Computed properties of Sr2RuRhO6 (R-3)

The starting structure is a calculated one from the Alexandria database (agm002230375).

How was it computed?
Structure relaxed by r2SCAN in the program VASP. Also run on that structure: the hybrid HSEsol (VASP). Relaxed separately: PBEsol (Quantum ESPRESSO).

Computing times, on virtual CPUs of a shared Intel Xeon server
Method | k-points | One run
r2SCAN (VASP) | 7×7×7 | not given
r2SCAN (GPAW) | 7×7×7 | 7.5 min on 8 CPUs
PBEsol (Quantum ESPRESSO) | 7×7×7 | not given
TPSS (VASP) | 7×7×7 | not given
mBEEF (VASP) | 7×7×7 | not given
r2SCAN+SOC (VASP) | 7×7×7 | not given
HSE06 (VASP) | 6×6×6 | not given
HSEsol (VASP) | 4×4×4 | not given
RPA@r2SCAN (VASP) | n/a | not given
One run is the wall time to compute the 10-atom cell from scratch, at fixed geometry with those k-points, plus any analysis of its bands, orbitals and charges, which differs between methods. HSE06 (VASP) takes its exact exchange from every second k-point along each axis. The RPA's time for a cell covers about twenty starts of its program, on the primitive cell and several k-meshes, which count as one run.

HSEsol is HSE06's screened hybrid on PBEsol in place of PBE. The density of states is a broadened average over interpolated bands, and can be 20% or more from the value at the Fermi level itself. Bulk Sr2RuRhO6 was computed with parallel spins. At its relaxed geometry under PBEsol, one antiparallel start ends about 20 meV per magnetic atom higher, and no other order was tried. That test may not hold for r2SCAN, which finds much larger moments.

What does the calculation predict?
Property | Method and value
Band gap (eV) | r2SCAN gives 0.15, HSEsol gives 1.24, PBEsol gives 0.00
Formation energy (eV/atom) | r2SCAN gives −2.018, PBEsol gives −1.823
Spin moment per atom (μB) | r2SCAN gives 0.30, HSEsol gives 0.30, PBEsol gives 0.29
Volume per atom (Å³) | r2SCAN gives 12.20, PBEsol gives 11.94
Density of states at E_F (states/eV per atom) | PBEsol gives 0.28

The r2SCAN gap is so narrow that the bands may be crossed or inverted. PBEsol+DMFT in the program w2dynamics has no result, as it moved more charge than its fixed density allows.

What is known of its stability?
At 0 K, the machine-learned potential CHGNet 0.3.0 finds no imaginary vibration in a supercell of 80 atoms. The RPA's numerical error is about 5 meV per atom in a crystal with a clear gap and 15 in one without (40 in a magnetic metal), or at times three times that, so it doesn't resolve smaller differences. In RPA@r2SCAN (VASP), at the r2SCAN geometry, this crystal's formation energy from the elements is −1.878 eV/atom.

Where are the atoms?
data_Sr2RuRhO6
_symmetry_space_group_name_H-M 'R-3'
_symmetry_Int_Tables_number 148
_cell_length_a 5.627
_cell_length_b 5.627
_cell_length_c 13.345
_cell_angle_alpha 90
_cell_angle_beta 90
_cell_angle_gamma 120
loop_
_atom_site_label
_atom_site_fract_x
_atom_site_fract_y
_atom_site_fract_z
O1 0.231 0.3406 0.0841
Sr1 0 0 0.2494
Ru1 0 0 0.5
Rh1 0 0 0